Relaxed structures: ScInN2

Shear strain was applied to ScInN2 between [001] and [110]. The strain is the decrease of the right angle between them, in hundredths of a radian. Indices refer to the conventional cell of the ordered crystal (P4/mmm). On the cubic axes of the simpler crystal in which Sc and In aren't told apart, [001] is of the type <100> and [110] is of the type <100>. Only the atoms relaxed in the strained cells.

ScInN2 (P4/mmm), relaxed in MS2 (GPAW):
{"group": "P4/mmm", "cell": {"a": 3.228, "c": 4.605}, "sites": [["In", "1a", 0, 0, 0], ["N", "1b", 0, 0, 0.5], ["N", "1c", 0.5, 0.5, 0], ["Sc", "1d", 0.5, 0.5, 0.5]]}

ScInN2 (P4/mmm), +1.8% shear strain between [001] and [110], relaxed in r2SCAN (VASP):
{"group": "C2/m", "cell": {"a": 4.58, "b": 4.58, "c": 4.624, "beta": 91.03}, "sites": [["In", "2a", 0, 0, 0], ["N", "2b", 0, 0.5, 0], ["N", "2c", 0, 0, 0.5], ["Sc", "2d", 0, 0.5, 0.5]]}

ScInN2 (P4/mmm), +1.8% shear strain between [001] and [110], relaxed in PBEsol (Quantum ESPRESSO):
{"group": "C2/m", "cell": {"a": 4.545, "b": 4.545, "c": 4.601, "beta": 91.03}, "sites": [["In", "2a", 0, 0, 0], ["N", "2b", 0, 0.5, 0], ["N", "2c", 0, 0, 0.5], ["Sc", "2d", 0, 0.5, 0.5]]}

ScInN2 (P4/mmm), +1.8% shear strain between [001] and [110], relaxed in PBE (GPAW):
{"group": "C2/m", "cell": {"a": 4.592, "b": 4.592, "c": 4.646, "beta": 91.03}, "sites": [["In", "2a", 0, 0, 0], ["N", "2b", 0, 0.5, 0], ["N", "2c", 0, 0, 0.5], ["Sc", "2d", 0, 0.5, 0.5]]}

ScInN2 (P4/mmm), +1.8% shear strain between [001] and [110], relaxed in LDA (CP2K):
{"group": "C2/m", "cell": {"a": 4.524, "b": 4.524, "c": 4.571, "beta": 91.03}, "sites": [["In", "2a", 0, 0, 0], ["N", "2b", 0, 0.5, 0], ["N", "2c", 0, 0, 0.5], ["Sc", "2d", 0, 0.5, 0.5]]}

ScInN2 (P4/mmm), +3.6% shear strain between [001] and [110], relaxed in r2SCAN (VASP):
{"group": "C2/m", "cell": {"a": 4.581, "b": 4.58, "c": 4.624, "beta": 92.06}, "sites": [["In", "2a", 0, 0, 0], ["N", "2b", 0, 0.5, 0], ["N", "2c", 0, 0, 0.5], ["Sc", "2d", 0, 0.5, 0.5]]}

ScInN2 (P4/mmm), +3.6% shear strain between [001] and [110], relaxed in PBE (GPAW):
{"group": "C2/m", "cell": {"a": 4.592, "b": 4.592, "c": 4.647, "beta": 92.06}, "sites": [["In", "2a", 0, 0, 0], ["N", "2b", 0, 0.5, 0], ["N", "2c", 0, 0, 0.5], ["Sc", "2d", 0, 0.5, 0.5]]}

ScInN2 (P4/mmm), +3.6% shear strain between [001] and [110], relaxed in LDA (CP2K):
{"group": "C2/m", "cell": {"a": 4.524, "b": 4.524, "c": 4.572, "beta": 92.06}, "sites": [["In", "2a", 0, 0, 0], ["N", "2b", 0, 0.5, 0], ["N", "2c", 0, 0, 0.5], ["Sc", "2d", 0, 0.5, 0.5]]}

ScInN2 (P4/mmm), +5.4% shear strain between [001] and [110], relaxed in r2SCAN (VASP):
{"group": "C2/m", "cell": {"a": 4.581, "b": 4.58, "c": 4.625, "beta": 93.09}, "sites": [["In", "2a", 0, 0, 0], ["N", "2b", 0, 0.5, 0], ["N", "2c", 0, 0, 0.5], ["Sc", "2d", 0, 0.5, 0.5]]}

ScInN2 (P4/mmm), +5.4% shear strain between [001] and [110], relaxed in PBEsol (Quantum ESPRESSO):
{"group": "C2/m", "cell": {"a": 4.546, "b": 4.545, "c": 4.602, "beta": 93.09}, "sites": [["In", "2a", 0, 0, 0], ["N", "2b", 0, 0.5, 0], ["N", "2c", 0, 0, 0.5], ["Sc", "2d", 0, 0.5, 0.5]]}

ScInN2 (P4/mmm), +5.4% shear strain between [001] and [110], relaxed in PBE (GPAW):
{"group": "C2/m", "cell": {"a": 4.593, "b": 4.592, "c": 4.648, "beta": 93.09}, "sites": [["In", "2a", 0, 0, 0], ["N", "2b", 0, 0.5, 0], ["N", "2c", 0, 0, 0.5], ["Sc", "2d", 0, 0.5, 0.5]]}

ScInN2 (P4/mmm), +5.4% shear strain between [001] and [110], relaxed in MS2 (GPAW):
{"group": "C2/m", "cell": {"a": 4.567, "b": 4.565, "c": 4.606, "beta": 93.09}, "sites": [["In", "2a", 0, 0, 0], ["N", "2b", 0, 0.5, 0], ["N", "2c", 0, 0, 0.5], ["Sc", "2d", 0, 0.5, 0.5]]}

ScInN2 (P4/mmm), +5.4% shear strain between [001] and [110], relaxed in LDA (CP2K):
{"group": "C2/m", "cell": {"a": 4.525, "b": 4.524, "c": 4.573, "beta": 93.09}, "sites": [["In", "2a", 0, 0, 0], ["N", "2b", 0, 0.5, 0], ["N", "2c", 0, 0, 0.5], ["Sc", "2d", 0, 0.5, 0.5]]}
